Tetragonal TaPt4Ni4 from first principles

This crystal was derived from MoPt4Ni4 (I4/mmm) by replacing Mo by Ta.

The geometry is from PBEsol (our DFT code, 420 eV cutoff) under symmetry constraints. Single-point runs followed with r2SCAN (VASP). Values from the hybrid HSE06 (our DFT code) and the machine-learned potential PET-OMat-S follow a separate relaxation.

Computing times, on virtual CPUs of a shared AMD EPYC server
Method | k-points | One run
PBEsol (our DFT code) | 10×10×10 | 2.5 min on 1 CPU
r2SCAN (VASP) | 10×10×10 | not given
TM (VASP) | 10×10×10 | not given
HSE06 (our DFT code) | 10×10×10 | 2.9 min on 16 CPUs
PET-OMat-S | n/a | under 1 s on 1 CPU
One run is the wall time to compute the 9-atom cell from scratch, at fixed geometry with those k-points, plus any analysis of its bands, orbitals and charges, which differs between methods.

HSE06 tends to make a metal's bands too wide and its moments too large, so a GGA is often nearer to measurement. The density of states is a broadened average over interpolated bands, and can be 20% or more from the value at the Fermi level itself. The spins were started parallel, and another order may lie lower.

The crystal is tetragonal (I4/mmm). Its primitive cell in POSCAR format:
TaPt4Ni4
1.0
-3.9765 3.9765 1.9
3.9765 -3.9765 1.9
3.9765 3.9765 -1.9
Ni Ta Pt
4 1 4
Direct
0 0.3404 0.3404
0 0.6596 0.6596
0.3404 0 0.3404
0.6596 0 0.6596
0 0 0
0.3321 0.3321 0.6643
0.6679 0.6679 0.3357
0.3321 0.6679 0
0.6679 0.3321 0

Property | Method and value
Formation energy (eV/atom) | PBEsol gives −0.281, PET-OMat-S gives −0.288
Spin moment per atom (μB) | PBEsol gives 0.12, HSE06 gives 0.51, r2SCAN gives 0.25
Volume per atom (Å³) | PBEsol gives 13.35, PET-OMat-S gives 13.84
Bulk modulus (GPa) | PET-OMat-S gives 226
Density of states at E_F (states/eV per atom) | PBEsol gives 1.14, HSE06 gives 0.29, r2SCAN gives 0.85

It has no band gap in PBEsol, and the states at the Fermi level are mainly Ni d and Pt d. It has none in HSE06 either.

At 0 K, PET-OMat-S finds no imaginary vibration in a supercell of 72 atoms.